Relaxed structures: MgGa2P2

The amount of Y in MgGa2P2 was varied, by putting it in place of one Mg atom in cells of 40 and 20 atoms. In each cell the atoms and the lattice relaxed.

Y substituting for Mg in MgGa2P2 (P63/mmc), 12.5% Y, relaxed in PBE (VASP):
{"group": "P-3m1", "cell": {"a": 7.556, "c": 16.134}, "sites": [["Ga", "2d", "1/3", "2/3", 0.6692], ["Ga", "2d", "1/3", "2/3", 0.8226], ["Ga", "6i", 0.1667, 0.3335, 0.3287], ["Ga", "6i", 0.1685, 0.337, 0.1737], ["Mg", "1b", 0, 0, 0.5], ["Mg", "3e", 0, 0.5, 0], ["Mg", "3f", 0, 0.5, 0.5], ["P", "2d", "1/3", "2/3", 0.1031], ["P", "2d", "1/3", "2/3", 0.3954], ["P", "6i", 0.1662, 0.3325, 0.6047], ["P", "6i", 0.1697, 0.3394, 0.8927], ["Y", "1a", 0, 0, 0]]}

Y substituting for Mg in MgGa2P2 (P63/mmc), 25% Y, relaxed in PBE (VASP):
{"group": "P-3m1", "cell": {"a": 3.789, "c": 32.355}, "sites": [["Ga", "2d", "1/3", "2/3", 0.0903], ["Ga", "2d", "1/3", "2/3", 0.1681], ["Ga", "2d", "1/3", "2/3", 0.5851], ["Ga", "2d", "1/3", "2/3", 0.6622], ["Mg", "1b", 0, 0, 0.5], ["Mg", "2c", 0, 0, 0.254], ["P", "2d", "1/3", "2/3", 0.3038], ["P", "2d", "1/3", "2/3", 0.448], ["P", "2d", "1/3", "2/3", 0.8005], ["P", "2d", "1/3", "2/3", 0.9435], ["Y", "1a", 0, 0, 0]]}
